Relaxed structures: Y2O3

In Y2O3, one O atom in 27 (6-fold site) was replaced by P or Se. All runs used one cell of 45 atoms, in which the atoms and the lattice relaxed.

Y2O3 (P-3m1), relaxed in r2SCAN+rVV10:
{"group": "P-3m1", "cell": {"a": 3.649, "c": 5.814}, "sites": [["O", "1a", 0, 0, 0], ["O", "2d", "1/3", "2/3", 0.647], ["Y", "2d", "1/3", "2/3", 0.2486]]}

P substituting for O (6-fold site) in Y2O3 (P-3m1), 1 in 27, spin-polarized, relaxed in HSE06:
{"group": "R-3m", "cell": {"a": 11.009, "c": 17.834}, "sites": [["O", "6c", 0, 0, 0.3327], ["O", "18f", 0, 0.3373, 0], ["O", "18h", 0.1085, 0.2171, 0.5481], ["O", "18h", 0.1086, 0.5543, 0.8839], ["O", "18h", 0.1108, 0.2217, 0.8789], ["P", "3a", 0, 0, 0], ["Y", "18h", 0.1015, 0.5507, 0.756], ["Y", "18h", 0.1094, 0.5547, 0.4167], ["Y", "18h", 0.1104, 0.2208, 0.4144]]}

P substituting for O (6-fold site) in Y2O3 (P-3m1), 1 in 27, spin-polarized, relaxed in PBEsol:
{"group": "R-3m", "cell": {"a": 10.977, "c": 17.653}, "sites": [["O", "6c", 0, 0, 0.3334], ["O", "18f", 0, 0.3358, 0], ["O", "18h", 0.1086, 0.2171, 0.5477], ["O", "18h", 0.1088, 0.5544, 0.8846], ["O", "18h", 0.1109, 0.2218, 0.8785], ["P", "3a", 0, 0, 0], ["Y", "18h", 0.1021, 0.551, 0.7556], ["Y", "18h", 0.109, 0.5545, 0.416], ["Y", "18h", 0.1103, 0.2206, 0.4143]]}

P substituting for O (6-fold site) in Y2O3 (P-3m1), 1 in 27, spin-polarized, relaxed in r2SCAN:
{"group": "R-3m", "cell": {"a": 11.039, "c": 17.844}, "sites": [["O", "6c", 0, 0, 0.3329], ["O", "18f", 0, 0.3366, 0], ["O", "18h", 0.1085, 0.217, 0.548], ["O", "18h", 0.1085, 0.5543, 0.8842], ["O", "18h", 0.1109, 0.2217, 0.8787], ["P", "3a", 0, 0, 0], ["Y", "18h", 0.1016, 0.5508, 0.7558], ["Y", "18h", 0.1093, 0.5546, 0.4165], ["Y", "18h", 0.1103, 0.2207, 0.4143]]}

P substituting for O (6-fold site) in Y2O3 (P-3m1), 1 in 27, spin-polarized, relaxed in r2SCAN+rVV10:
{"group": "R-3m", "cell": {"a": 11.017, "c": 17.751}, "sites": [["O", "6c", 0, 0, 0.3331], ["O", "18f", 0, 0.3359, 0], ["O", "18h", 0.1085, 0.217, 0.5479], ["O", "18h", 0.1085, 0.5543, 0.8846], ["O", "18h", 0.1108, 0.2216, 0.8785], ["P", "3a", 0, 0, 0], ["Y", "18h", 0.1017, 0.5508, 0.7557], ["Y", "18h", 0.109, 0.5545, 0.4161], ["Y", "18h", 0.1103, 0.2205, 0.4141]]}

Se substituting for O (6-fold site) in Y2O3 (P-3m1), 1 in 27, relaxed in HSE06:
{"group": "R-3m", "cell": {"a": 10.998, "c": 17.967}, "sites": [["O", "6c", 0, 0, 0.3352], ["O", "18f", 0, 0.3355, 0], ["O", "18h", 0.109, 0.2179, 0.5474], ["O", "18h", 0.109, 0.5545, 0.8856], ["O", "18h", 0.1108, 0.5554, 0.5439], ["Se", "3a", 0, 0, 0], ["Y", "18h", 0.1037, 0.5518, 0.7593], ["Y", "18h", 0.1071, 0.5535, 0.4154], ["Y", "18h", 0.1099, 0.2197, 0.4144]]}

Se substituting for O (6-fold site) in Y2O3 (P-3m1), 1 in 27, relaxed in PBEsol:
{"group": "R-3m", "cell": {"a": 10.969, "c": 17.775}, "sites": [["O", "6c", 0, 0, 0.3355], ["O", "18f", 0, 0.3336, 0], ["O", "18h", 0.1088, 0.5544, 0.8863], ["O", "18h", 0.1088, 0.2177, 0.547], ["O", "18h", 0.111, 0.222, 0.8769], ["Se", "3a", 0, 0, 0], ["Y", "18h", 0.1036, 0.5518, 0.7588], ["Y", "18h", 0.1067, 0.5533, 0.415], ["Y", "18h", 0.1097, 0.2194, 0.4142]]}

Se substituting for O (6-fold site) in Y2O3 (P-3m1), 1 in 27, relaxed in r2SCAN:
{"group": "R-3m", "cell": {"a": 11.029, "c": 17.972}, "sites": [["O", "6c", 0, 0, 0.3352], ["O", "18f", 0, 0.3345, 0], ["O", "18h", 0.1088, 0.5544, 0.8859], ["O", "18h", 0.1089, 0.2177, 0.5473], ["O", "18h", 0.111, 0.5555, 0.5437], ["Se", "3a", 0, 0, 0], ["Y", "18h", 0.1036, 0.5518, 0.759], ["Y", "18h", 0.107, 0.5535, 0.4152], ["Y", "18h", 0.1098, 0.2196, 0.4143]]}

Se substituting for O (6-fold site) in Y2O3 (P-3m1), 1 in 27, relaxed in r2SCAN+rVV10:
{"group": "R-3m", "cell": {"a": 11.008, "c": 17.871}, "sites": [["O", "6c", 0, 0, 0.3352], ["O", "18f", 0, 0.3336, 0], ["O", "18h", 0.1086, 0.5543, 0.8863], ["O", "18h", 0.1088, 0.2176, 0.5472], ["O", "18h", 0.1111, 0.2221, 0.8769], ["Se", "3a", 0, 0, 0], ["Y", "18h", 0.1035, 0.5517, 0.7588], ["Y", "18h", 0.1068, 0.5534, 0.415], ["Y", "18h", 0.1097, 0.2194, 0.4141]]}
